Relaxed structures: Ba2TiSnO6

Biaxial strain was applied to Ba2TiSnO6 in the (001) plane. Positive strain is tensile. The atoms and the rest of the lattice relaxed, so that the only stress is the imposed one.

Ba2TiSnO6 (Pmm2), -1.5% biaxial strain in the (001) plane, relaxed in PBE:
{"group": "Pmm2", "cell": {"a": 4.036, "b": 8.018, "c": 4.239}, "sites": [["Ba", "2g", 0, 0.2557, 0.0076], ["O", "1a", 0, 0, 0.4966], ["O", "1b", 0, 0.5, 0.4875], ["O", "1c", 0.5, 0, 0.9956], ["O", "1d", 0.5, 0.5, 0.9626], ["O", "2h", 0.5, 0.2588, 0.4848], ["Sn", "1c", 0.5, 0, 0.4983], ["Ti", "1d", 0.5, 0.5, 0.5344]]}

Ba2TiSnO6 (Pmm2), -0.75% biaxial strain in the (001) plane, relaxed in PBE:
{"group": "Pmm2", "cell": {"a": 4.067, "b": 8.079, "c": 4.208}, "sites": [["Ba", "2g", 0, 0.256, 0.0066], ["O", "1a", 0, 0, 0.4965], ["O", "1b", 0, 0.5, 0.4881], ["O", "1c", 0.5, 0, 0.9956], ["O", "1d", 0.5, 0.5, 0.9644], ["O", "2h", 0.5, 0.259, 0.4858], ["Sn", "1c", 0.5, 0, 0.4976], ["Ti", "1d", 0.5, 0.5, 0.5329]]}

Ba2TiSnO6 (Pmm2), +0.75% biaxial strain in the (001) plane, relaxed in PBE:
{"group": "Pmm2", "cell": {"a": 4.129, "b": 8.201, "c": 4.152}, "sites": [["Ba", "2g", 0, 0.2566, 0.0053], ["O", "1a", 0, 0, 0.496], ["O", "1b", 0, 0.5, 0.4891], ["O", "1c", 0.5, 0, 0.9955], ["O", "1d", 0.5, 0.5, 0.9675], ["O", "2h", 0.5, 0.2594, 0.4872], ["Sn", "1c", 0.5, 0, 0.4967], ["Ti", "1d", 0.5, 0.5, 0.53]]}

Ba2TiSnO6 (Pmm2), +1.5% biaxial strain in the (001) plane, relaxed in PBE:
{"group": "Pmm2", "cell": {"a": 4.159, "b": 8.263, "c": 4.128}, "sites": [["Ba", "2g", 0, 0.2431, 0.0048], ["O", "1a", 0, 0, 0.4895], ["O", "1b", 0, 0.5, 0.4958], ["O", "1c", 0.5, 0, 0.9689], ["O", "1d", 0.5, 0.5, 0.9954], ["O", "2h", 0.5, 0.2404, 0.4878], ["Sn", "1d", 0.5, 0.5, 0.4964], ["Ti", "1c", 0.5, 0, 0.5288]]}

Ba2TiSnO6 (Pmm2), +1.5% biaxial strain in the (001) plane, other dimensions held, relaxed in PBE:
{"group": "Pmm2", "cell": {"a": 4.159, "b": 8.263, "c": 4.179}, "sites": [["Ba", "2g", 0, 0.2565, 0.0067], ["O", "1a", 0, 0, 0.4957], ["O", "1b", 0, 0.5, 0.4886], ["O", "1c", 0.5, 0, 0.9955], ["O", "1d", 0.5, 0.5, 0.9642], ["O", "2h", 0.5, 0.2595, 0.4867], ["Sn", "1c", 0.5, 0, 0.497], ["Ti", "1d", 0.5, 0.5, 0.5319]]}
